Relaxed structures: TaNb3N4

In TaNb3N4, a fraction x of the N atoms was replaced by P. Every composition used one cell of 8 atoms with 4 of these sites, and the atoms and the lattice relaxed.

TaNb3N4 (Pmm2), relaxed in r2SCAN (our DFT code):
{"group": "Pmm2", "cell": {"a": 2.949, "b": 5.758, "c": 5.108}, "sites": [["N", "2g", 0, 0.2481, 0.6692], ["N", "2h", 0.5, 0.2495, 0.1642], ["Nb", "1a", 0, 0, 0.3325], ["Nb", "1b", 0, 0.5, 0.3331], ["Nb", "1d", 0.5, 0.5, 0.8334], ["Ta", "1c", 0.5, 0, 0.8343]]}

TaNb3PN3 (Pm), relaxed in PBEsol (Quantum ESPRESSO):
{"group": "Pm", "cell": {"a": 5.259, "b": 3.03, "c": 5.959, "beta": 90.08}, "sites": [["N", "1a", 0.3226, 0, 0.7519], ["N", "1a", 0.3332, 0, 0.2466], ["N", "1b", 0.8416, 0.5, 0.7504], ["Nb", "1a", 0.6546, 0, 0.5171], ["Nb", "1a", 0.6567, 0, 0.9834], ["Nb", "1b", 0.1804, 0.5, 0.5054], ["P", "1b", 0.8307, 0.5, 0.251], ["Ta", "1b", 0.1801, 0.5, 0.9941]]}

TaNb3P2N2 (Pm), relaxed in PBEsol (Quantum ESPRESSO):
{"group": "Pm", "cell": {"a": 5.209, "b": 3.134, "c": 6.474, "beta": 90.0}, "sites": [["N", "1a", 0.7324, 0, 0.1699], ["N", "1b", 0.2294, 0.5, 0.8291], ["Nb", "1a", 0.1885, 0, 0.6066], ["Nb", "1a", 0.3901, 0, 0.0161], ["Nb", "1b", 0.6898, 0.5, 0.3933], ["P", "1a", 0.6902, 0, 0.7029], ["P", "1b", 0.1895, 0.5, 0.2981], ["Ta", "1b", 0.8901, 0.5, 0.984]]}

TaNb3P3N (Pm), relaxed in PBEsol (Quantum ESPRESSO):
{"group": "Pm", "cell": {"a": 5.567, "b": 3.208, "c": 6.418, "beta": 90.15}, "sites": [["N", "1a", 0.6652, 0, 0.7542], ["Nb", "1a", 0.3457, 0, 0.9949], ["Nb", "1a", 0.348, 0, 0.5049], ["Nb", "1b", 0.8184, 0.5, 0.5183], ["P", "1a", 0.6776, 0, 0.2497], ["P", "1b", 0.1574, 0.5, 0.2507], ["P", "1b", 0.1709, 0.5, 0.7492], ["Ta", "1b", 0.8169, 0.5, 0.9781]]}

TaNb3P4 (Pmm2), relaxed in r2SCAN (our DFT code):
{"group": "Pmm2", "cell": {"a": 3.329, "b": 6.65, "c": 5.766}, "sites": [["Nb", "1a", 0, 0, 0.3325], ["Nb", "1b", 0, 0.5, 0.3336], ["Nb", "1d", 0.5, 0.5, 0.8331], ["P", "2g", 0, 0.2491, 0.6671], ["P", "2h", 0.5, 0.2502, 0.1663], ["Ta", "1c", 0.5, 0, 0.8342]]}

TaNb3P4 (Pmm2), relaxed in PBEsol (Quantum ESPRESSO):
{"group": "Pmm2", "cell": {"a": 3.286, "b": 6.641, "c": 5.695}, "sites": [["Nb", "1a", 0, 0, 0.3326], ["Nb", "1b", 0, 0.5, 0.3335], ["Nb", "1d", 0.5, 0.5, 0.8332], ["P", "2g", 0, 0.2498, 0.6667], ["P", "2h", 0.5, 0.2504, 0.1666], ["Ta", "1c", 0.5, 0, 0.8341]]}
